Relaxed structures: BaScAuTe3

In BaScAuTe3, a fraction x of the Te atoms was replaced by Se. Every composition used one cell of 12 atoms with 6 of these sites, and the atoms and the lattice relaxed.

BaScAuTe3 (P21/m), relaxed in PBEsol (Quantum ESPRESSO):
{"group": "P2_1/m", "cell": {"a": 8.517, "b": 4.318, "c": 10.072, "beta": 106.42}, "sites": [["Au", "2e", 0.0785, 0.75, 0.5947], ["Ba", "2e", 0.2194, 0.75, 0.2724], ["Sc", "2e", 0.3132, 0.25, 0.8399], ["Te", "2e", 0.0937, 0.75, 0.8728], ["Te", "2e", 0.2731, 0.25, 0.5478], ["Te", "2e", 0.4478, 0.25, 0.1415]]}

BaScAuTe3 (P21/m), relaxed in r2SCAN (VASP):
{"group": "P2_1/m", "cell": {"a": 8.868, "b": 4.391, "c": 10.059, "beta": 105.59}, "sites": [["Au", "2e", 0.0785, 0.75, 0.5874], ["Ba", "2e", 0.2025, 0.75, 0.2617], ["Sc", "2e", 0.3229, 0.25, 0.8419], ["Te", "2e", 0.1075, 0.75, 0.8707], ["Te", "2e", 0.2642, 0.25, 0.5427], ["Te", "2e", 0.4473, 0.25, 0.1472]]}

Ba2Sc2Au2Te5Se (Pm), relaxed in PBEsol (Quantum ESPRESSO):
{"group": "Pm", "cell": {"a": 8.501, "b": 4.263, "c": 9.964, "beta": 106.13}, "sites": [["Au", "1a", 0.9189, 0, 0.4073], ["Au", "1b", 0.0784, 0.5, 0.594], ["Ba", "1a", 0.8049, 0, 0.744], ["Ba", "1b", 0.2123, 0.5, 0.2687], ["Sc", "1a", 0.3051, 0, 0.839], ["Sc", "1b", 0.6819, 0.5, 0.1603], ["Se", "1b", 0.1069, 0.5, 0.862], ["Te", "1a", 0.2744, 0, 0.5462], ["Te", "1a", 0.4422, 0, 0.1411], ["Te", "1a", 0.9011, 0, 0.1247], ["Te", "1b", 0.5511, 0.5, 0.8555], ["Te", "1b", 0.7227, 0.5, 0.4574]]}

Ba2Sc2Au2Te5Se (Pm), relaxed in r2SCAN (VASP):
{"group": "Pm", "cell": {"a": 8.786, "b": 4.334, "c": 9.99, "beta": 105.37}, "sites": [["Au", "1a", 0.9173, 0, 0.4121], ["Au", "1b", 0.0778, 0.5, 0.5861], ["Ba", "1a", 0.8177, 0, 0.7506], ["Ba", "1b", 0.2002, 0.5, 0.2606], ["Sc", "1a", 0.3132, 0, 0.8412], ["Sc", "1b", 0.6743, 0.5, 0.1584], ["Se", "1b", 0.117, 0.5, 0.8619], ["Te", "1a", 0.2662, 0, 0.5429], ["Te", "1a", 0.442, 0, 0.1457], ["Te", "1a", 0.8917, 0, 0.1275], ["Te", "1b", 0.5524, 0.5, 0.8519], ["Te", "1b", 0.7304, 0.5, 0.4612]]}

Ba2Sc2Au2Te3Se3 (Pm), relaxed in PBEsol (Quantum ESPRESSO):
{"group": "Pm", "cell": {"a": 8.47, "b": 4.183, "c": 9.777, "beta": 107.37}, "sites": [["Au", "1a", 0.9202, 0, 0.4014], ["Au", "1b", 0.0852, 0.5, 0.5997], ["Ba", "1a", 0.771, 0, 0.7084], ["Ba", "1b", 0.21, 0.5, 0.2762], ["Sc", "1a", 0.3078, 0, 0.8296], ["Sc", "1b", 0.7031, 0.5, 0.1697], ["Se", "1a", 0.2636, 0, 0.5484], ["Se", "1a", 0.9016, 0, 0.1349], ["Se", "1b", 0.7422, 0.5, 0.4483], ["Te", "1a", 0.452, 0, 0.1476], ["Te", "1b", 0.0887, 0.5, 0.8794], ["Te", "1b", 0.5545, 0.5, 0.8563]]}

Ba2Sc2Au2Te3Se3 (Pm), relaxed in r2SCAN (VASP):
{"group": "Pm", "cell": {"a": 8.754, "b": 4.25, "c": 9.801, "beta": 106.92}, "sites": [["Au", "1a", 0.9209, 0, 0.4066], ["Au", "1b", 0.089, 0.5, 0.5981], ["Ba", "1a", 0.7818, 0, 0.716], ["Ba", "1b", 0.1983, 0.5, 0.2684], ["Sc", "1a", 0.315, 0, 0.8305], ["Sc", "1b", 0.6952, 0.5, 0.169], ["Se", "1a", 0.2583, 0, 0.5437], ["Se", "1a", 0.8909, 0, 0.1356], ["Se", "1b", 0.7472, 0.5, 0.4521], ["Te", "1a", 0.4515, 0, 0.1516], ["Te", "1b", 0.098, 0.5, 0.8768], ["Te", "1b", 0.5539, 0.5, 0.8516]]}

Ba2Sc2Au2TeSe5 (Pm), unstable to distortion according to a learned potential, relaxed in PBEsol (Quantum ESPRESSO):
{"group": "Pm", "cell": {"a": 8.428, "b": 4.106, "c": 9.373, "beta": 106.89}, "sites": [["Au", "1a", 0.9107, 0, 0.4032], ["Au", "1b", 0.0903, 0.5, 0.5963], ["Ba", "1a", 0.7897, 0, 0.7446], ["Ba", "1b", 0.1936, 0.5, 0.2607], ["Sc", "1a", 0.3165, 0, 0.8332], ["Sc", "1b", 0.6903, 0.5, 0.1575], ["Se", "1a", 0.2709, 0, 0.5418], ["Se", "1a", 0.8904, 0, 0.1215], ["Se", "1b", 0.1111, 0.5, 0.874], ["Se", "1b", 0.546, 0.5, 0.8547], ["Se", "1b", 0.7401, 0.5, 0.4569], ["Te", "1a", 0.4505, 0, 0.1556]]}

Ba2Sc2Au2TeSe5 (Pm), unstable to distortion according to a learned potential, relaxed in r2SCAN (VASP):
{"group": "Pm", "cell": {"a": 8.613, "b": 4.164, "c": 9.466, "beta": 106.55}, "sites": [["Au", "1a", 0.9078, 0, 0.4113], ["Au", "1b", 0.0969, 0.5, 0.592], ["Ba", "1a", 0.7934, 0, 0.7479], ["Ba", "1b", 0.1881, 0.5, 0.256], ["Sc", "1a", 0.3203, 0, 0.8328], ["Sc", "1b", 0.6848, 0.5, 0.1567], ["Se", "1a", 0.2719, 0, 0.5402], ["Se", "1a", 0.8855, 0, 0.1256], ["Se", "1b", 0.1141, 0.5, 0.8695], ["Se", "1b", 0.5473, 0.5, 0.8546], ["Se", "1b", 0.7415, 0.5, 0.4581], ["Te", "1a", 0.4484, 0, 0.1554]]}

BaScAuSe3 (P21/m), relaxed in PBEsol (Quantum ESPRESSO):
{"group": "P2_1/m", "cell": {"a": 8.13, "b": 4.064, "c": 9.387, "beta": 107.15}, "sites": [["Au", "2e", 0.094, 0.75, 0.5981], ["Ba", "2e", 0.22, 0.75, 0.2622], ["Sc", "2e", 0.3174, 0.25, 0.8426], ["Se", "2e", 0.1017, 0.75, 0.8741], ["Se", "2e", 0.2791, 0.25, 0.5472], ["Se", "2e", 0.4527, 0.25, 0.1418]]}
